Crystal record: Hf4TaW3Si4 (I-42m)

Hf4TaW3Si4 was derived from HfTaSi (P4/nmm) by replacing 75% of the Ta by W in an ordered pattern.

Method
r2SCAN: meta-GGA DFT, gave the structure
PET-OMat-S: machine-learned potential, relaxed for itself

Computing times, on virtual CPUs of a shared AMD EPYC server
Method | k-points | One run
r2SCAN | 6×6×6 | 95 s on 1 CPU
PET-OMat-S | n/a | under 1 s on 1 CPU
One run is the wall time to compute the 12-atom cell from scratch, at fixed geometry with those k-points, plus any analysis of its bands, orbitals and charges, which differs between methods.

The density of states is a broadened average over interpolated bands, and can be 20% or more from the value at the Fermi level itself.

Structure
The crystal is tetragonal (I-42m). Its primitive cell in extended XYZ format, in Å:
12
Lattice="-3.7632 3.7632 0 -3.7632 -3.7632 0 3.7632 0 7.2074" pbc="T T T"
Si 1.882 0.016 5.323
Si -1.882 -0.016 5.323
Si -3.779 -1.882 1.884
Si -3.747 1.882 1.884
Hf -5.645 0.008 2.588
Hf -1.882 -0.008 2.588
Hf -0.008 1.882 4.62
Hf 0.008 -1.882 4.62
W 0 0 0
W -3.763 0 0
W -1.882 1.882 0
Ta -1.882 -1.882 0

Properties
Formation energy (eV/atom): r2SCAN gives −0.582, PET-OMat-S gives −0.554
Volume per atom (Å³): r2SCAN gives 17.01, PET-OMat-S gives 17.27
Bulk modulus (GPa): PET-OMat-S gives 187
Density of states within 0.4 eV of E_F (states/eV per atom): r2SCAN gives 0.45

It has no band gap in r2SCAN, and the states at the Fermi level are mainly Hf d and W d.

Stability
At 0 K, PBEsol in a DFT program finds it unstable, with imaginary vibration at the zone centre (down to 27i cm⁻¹).